Relaxed structures: MgCd3SeTe3

In MgCd3SeTe3, every Mg atom was replaced by Be or Zn. Each began in the structure of MgCd3SeTe3, and the atoms and the lattice relaxed within its symmetry.

MgCd3SeTe3 (Pmm2), relaxed in LDA (GPAW):
{"group": "Pmm2", "cell": {"a": 4.451, "b": 4.458, "c": 12.411}, "sites": [["Cd", "1a", 0, 0, 0.007], ["Cd", "1a", 0, 0, 0.4843], ["Cd", "1d", 0.5, 0.5, 0.7453], ["Mg", "1d", 0.5, 0.5, 0.2662], ["Se", "1c", 0.5, 0, 0.37], ["Te", "1b", 0, 0.5, 0.1374], ["Te", "1b", 0, 0.5, 0.6142], ["Te", "1c", 0.5, 0, 0.8756]]}

MgCd3SeTe3 (Pmm2), relaxed in MS-PBEl (VASP):
{"group": "Pmm2", "cell": {"a": 4.566, "b": 4.577, "c": 12.797}, "sites": [["Cd", "1a", 0, 0, 0.5158], ["Cd", "1a", 0, 0, 0.9924], ["Cd", "1d", 0.5, 0.5, 0.2545], ["Mg", "1d", 0.5, 0.5, 0.7346], ["Se", "1b", 0, 0.5, 0.6312], ["Te", "1b", 0, 0.5, 0.1239], ["Te", "1c", 0.5, 0, 0.3856], ["Te", "1c", 0.5, 0, 0.8619]]}

BeCd3SeTe3 (Pmm2), relaxed in LDA (GPAW):
{"group": "Pmm2", "cell": {"a": 4.25, "b": 4.285, "c": 12.332}, "sites": [["Be", "1d", 0.5, 0.5, 0.7378], ["Cd", "1a", 0, 0, 0.5319], ["Cd", "1a", 0, 0, 0.9775], ["Cd", "1d", 0.5, 0.5, 0.2548], ["Se", "1b", 0, 0.5, 0.6538], ["Te", "1b", 0, 0.5, 0.1151], ["Te", "1c", 0.5, 0, 0.3923], ["Te", "1c", 0.5, 0, 0.837]]}

BeCd3SeTe3 (Pmm2), relaxed in MS-PBEl (VASP):
{"group": "Pmm2", "cell": {"a": 4.348, "b": 4.385, "c": 12.748}, "sites": [["Be", "1d", 0.5, 0.5, 0.7388], ["Cd", "1a", 0, 0, 0.5309], ["Cd", "1a", 0, 0, 0.9778], ["Cd", "1d", 0.5, 0.5, 0.2544], ["Se", "1b", 0, 0.5, 0.6536], ["Te", "1b", 0, 0.5, 0.1151], ["Te", "1c", 0.5, 0, 0.3917], ["Te", "1c", 0.5, 0, 0.8377]]}

ZnCd3SeTe3 (Pmm2), relaxed in r2SCAN (our DFT code):
{"group": "Pmm2", "cell": {"a": 4.464, "b": 4.489, "c": 12.704}, "sites": [["Cd", "1a", 0, 0, 0.524], ["Cd", "1a", 0, 0, 0.9855], ["Cd", "1d", 0.5, 0.5, 0.2551], ["Se", "1b", 0, 0.5, 0.64], ["Te", "1b", 0, 0.5, 0.1195], ["Te", "1c", 0.5, 0, 0.3889], ["Te", "1c", 0.5, 0, 0.8498], ["Zn", "1d", 0.5, 0.5, 0.7372]]}

ZnCd3SeTe3 (Pmm2), relaxed in LDA (GPAW):
{"group": "Pmm2", "cell": {"a": 4.361, "b": 4.382, "c": 12.372}, "sites": [["Cd", "1a", 0, 0, 0.523], ["Cd", "1a", 0, 0, 0.986], ["Cd", "1d", 0.5, 0.5, 0.2548], ["Se", "1b", 0, 0.5, 0.6399], ["Te", "1b", 0, 0.5, 0.1197], ["Te", "1c", 0.5, 0, 0.3883], ["Te", "1c", 0.5, 0, 0.8507], ["Zn", "1d", 0.5, 0.5, 0.7377]]}

ZnCd3SeTe3 (Pmm2), relaxed in MS-PBEl (VASP):
{"group": "Pmm2", "cell": {"a": 4.47, "b": 4.491, "c": 12.794}, "sites": [["Cd", "1a", 0, 0, 0.5223], ["Cd", "1a", 0, 0, 0.9865], ["Cd", "1d", 0.5, 0.5, 0.2551], ["Se", "1b", 0, 0.5, 0.6394], ["Te", "1b", 0, 0.5, 0.1203], ["Te", "1c", 0.5, 0, 0.3882], ["Te", "1c", 0.5, 0, 0.8512], ["Zn", "1d", 0.5, 0.5, 0.7371]]}
